Relaxed structures: Ag3AuSb4Te4

The Au and Ag atoms of Ag3AuSb4Te4 were arranged in different patterns on the sites that they share. All patterns used one cell of 24 atoms with 8 of these sites, and the atoms and the lattice relaxed.

Ag3AuSb4Te4 (P1), Cm order, relaxed in PBEsol:
24
Lattice="-7.4955 -4.4891 -0.0953 7.4753 -4.4552 0.0987 -3.6727 2.2242 9.4381" pbc="T T T"
Ag -2.39 -6.71 0.563
Au -6.11 -4.478 0.581
Ag -2.38 -2.238 0.561
Au 1.375 -4.461 0.678
Te -3.327 -4.467 1.806
Te 0.421 -6.69 1.867
Te 4.158 -4.45 1.903
Te 0.432 -2.218 1.865
Sb -1.307 -4.484 3.948
Sb -5.011 -2.254 3.9
Sb -1.297 -0.012 3.946
Sb 2.475 -2.237 3.997
Sb -6.161 -4.48 5.428
Sb -2.412 -6.711 5.505
Sb 1.325 -4.463 5.525
Sb -2.402 -2.239 5.503
Te -7.842 -2.272 7.529
Te -4.145 -4.501 7.556
Te -0.357 -2.255 7.626
Te -4.135 -0.029 7.554
Ag -1.354 -4.483 8.834
Ag -5.006 -2.258 8.847
Ag -1.344 -0.01 8.832
Ag 2.479 -2.241 8.944

Ag3AuSb4Te4 (P1), P1 order, relaxed in PBEsol:
24
Lattice="-7.5214 -4.4972 -0.0765 7.4787 -4.4227 0.0707 -3.7032 2.2177 9.4694" pbc="T T T"
Ag -6.094 -4.501 0.524
Ag -2.355 -6.712 0.559
Au -2.417 -2.213 0.735
Au 1.322 -4.424 0.771
Te 0.425 -6.692 1.89
Te -3.314 -4.48 1.854
Te 4.132 -4.383 1.936
Te 0.392 -2.172 1.9
Sb -1.3 -4.487 3.993
Sb -5.039 -2.276 3.958
Sb 2.442 -2.212 4.034
Sb -1.297 0 3.998
Sb -6.191 -4.473 5.517
Sb -2.411 -2.233 5.531
Sb -2.452 -6.684 5.553
Sb 1.329 -4.444 5.566
Te -7.93 -2.281 7.648
Te -0.345 -2.262 7.606
Te -4.084 -0.05 7.57
Te -4.191 -4.492 7.684
Ag 2.403 -2.292 8.927
Ag -5.076 -2.185 8.918
Ag -1.336 -0.081 8.892
Ag -1.337 -4.396 8.954

Ag3AuSb4Te4 (P-1), P-1 order with 33% unlike pairs, relaxed in PBEsol:
{"group": "P-1", "cell": {"a": 8.696, "b": 8.737, "c": 10.391, "alpha": 79.28, "beta": 66.12, "gamma": 61.63}, "sites": [["Ag", "2i", 0.1189, 0.5985, 0.9347], ["Ag", "2i", 0.3693, 0.9121, 0.0657], ["Ag", "2i", 0.376, 0.4056, 0.0612], ["Au", "2i", 0.1226, 0.0895, 0.9289], ["Sb", "2i", 0.1234, 0.911, 0.5811], ["Sb", "2i", 0.1245, 0.4134, 0.5805], ["Sb", "2i", 0.3769, 0.088, 0.4181], ["Sb", "2i", 0.3804, 0.5887, 0.4158], ["Te", "2i", 0.1253, 0.2224, 0.2016], ["Te", "2i", 0.1265, 0.7177, 0.1974], ["Te", "2i", 0.3704, 0.2794, 0.81], ["Te", "2i", 0.376, 0.7793, 0.8037]]}
